Relaxed structures: ScRh3

In ScRh3, a fraction x of the Rh atoms was replaced by Al. Every composition used one cell of 8 atoms with 6 of these sites, and the atoms and the lattice relaxed.

ScRh3 (Pm-3m), relaxed in PBEsol (VASP):
{"group": "Pm-3m", "cell": {"a": 3.872}, "sites": [["Rh", "3c", 0, 0.5, 0.5], ["Sc", "1a", 0, 0, 0]]}

ScRh3 (Pm-3m), relaxed in LDA (Quantum ESPRESSO):
{"group": "Pm-3m", "cell": {"a": 3.84}, "sites": [["Rh", "3c", 0, 0.5, 0.5], ["Sc", "1a", 0, 0, 0]]}

ScRh3 (Pm-3m), relaxed in r2SCAN+rVV10 (VASP):
{"group": "Pm-3m", "cell": {"a": 3.893}, "sites": [["Rh", "3c", 0, 0.5, 0.5], ["Sc", "1a", 0, 0, 0]]}

ScAlRh2 (P4/mmm), relaxed in PBEsol (VASP):
{"group": "P4/mmm", "cell": {"a": 4.285, "c": 3.174}, "sites": [["Al", "1c", 0.5, 0.5, 0], ["Rh", "2e", 0, 0.5, 0.5], ["Sc", "1a", 0, 0, 0]]}

ScAlRh2 (P4/mmm), relaxed in LDA (Quantum ESPRESSO):
{"group": "P4/mmm", "cell": {"a": 4.244, "c": 3.147}, "sites": [["Al", "1c", 0.5, 0.5, 0], ["Rh", "2e", 0, 0.5, 0.5], ["Sc", "1a", 0, 0, 0]]}

ScAlRh2 (P4/mmm), relaxed in r2SCAN+rVV10 (VASP):
{"group": "P4/mmm", "cell": {"a": 4.306, "c": 3.18}, "sites": [["Al", "1c", 0.5, 0.5, 0], ["Rh", "2e", 0, 0.5, 0.5], ["Sc", "1a", 0, 0, 0]]}

ScAl2Rh (P4/mmm), relaxed in PBEsol (VASP):
{"group": "P4/mmm", "cell": {"a": 3.891, "c": 4.174}, "sites": [["Al", "2e", 0, 0.5, 0.5], ["Rh", "1c", 0.5, 0.5, 0], ["Sc", "1a", 0, 0, 0]]}

ScAl3 (Pm-3m), relaxed in PBEsol (VASP):
{"group": "Pm-3m", "cell": {"a": 4.074}, "sites": [["Al", "3c", 0, 0.5, 0.5], ["Sc", "1a", 0, 0, 0]]}
